Computed properties of Mg2AsPS6 (R3)

This crystal was modelled from CaPS3 (R-3) by replacing 50% of the P by As in an ordered pattern, then replacing Ca by Mg.

Method
The geometry is from rVV10 (our DFT code, 420 eV cutoff) under symmetry constraints. Values from the hybrid HSE06+D3(BJ) (our DFT code) and the machine-learned potential MACE-MPA-0+D3(BJ) follow a separate relaxation.

Computing times, on virtual CPUs of a shared AMD EPYC server
Method | k-points | One run
rVV10 (our DFT code) | 4×4×4 | 19 s on 1 CPU
r2SCAN+D3(BJ) (VASP) | 4×4×4 | not given
mBEEF (VASP) | 4×4×4 | not given
DD-PBE0 (our DFT code) | 3×3×3 | 54 s on 1 CPU
HSE06+D3(BJ) (our DFT code) | 3×3×3 | 55 s on 1 CPU
MACE-MPA-0+D3(BJ) | n/a | under 1 s on 1 CPU
One run is the wall time to compute the 10-atom cell from scratch, at fixed geometry with those k-points, plus any analysis of its bands, orbitals and charges, which differs between methods. One run of DD-PBE0 (our DFT code) leaves out the run for its permittivity. Semilocal runs correct the energies, forces and stresses of HSE06+D3(BJ) (our DFT code) for a coarse k-mesh, and a single run's time leaves them out.

The formation energy's elemental references include orthorhombic P and the S8 molecule. HSE06+D3(BJ) (our DFT code): In tests on layered crystals, this functional made a layer's own lattice about 1% too small, and put the layers about 3% too close. The HSE06+D3(BJ) k-mesh is coarse, which can put its gap about 0.05 eV off. The geometry comes from the rVV10 functional, which tends to make lattice constants too large, by up to about 3%.

Structure
The crystal is trigonal, R3 (No. 146, hexagonal axes), with a = 6.194 Å, c = 19.511 Å. Its sites are As 3a (0, 0, 0.4411); P 3a (0, 0, 0.5609); S 9b (0.0091, 0.3438, 0.2519), 9b (0.3313, 0.3202, 0.0810); Mg 3a (0, 0, 0.1667), 3a (0, 0, 0.8324).

Properties
Property | Method and value
Band gap (eV) | rVV10 gives 2.02, HSE06+D3(BJ) gives 3.30
Formation energy (eV/atom) | rVV10 gives −0.784, HSE06+D3(BJ) gives −0.894, MACE-MPA-0+D3(BJ) gives −0.755
Volume per atom (Å³) | rVV10 gives 21.61, HSE06+D3(BJ) gives 20.09, MACE-MPA-0+D3(BJ) gives 20.96
Bulk modulus (GPa) | rVV10 gives 31, HSE06+D3(BJ) gives 35, MACE-MPA-0+D3(BJ) gives 31
Harmonic-mean electron mass (m_e) | rVV10 gives 0.727, HSE06+D3(BJ) gives 0.602
Harmonic-mean hole mass (m_e) | rVV10 gives 1.11, HSE06+D3(BJ) gives 0.94

In rVV10 the gap is indirect; the valence edge is mainly S p.

Stability
At 0 K, rVV10 finds no imaginary vibration at the zone centre.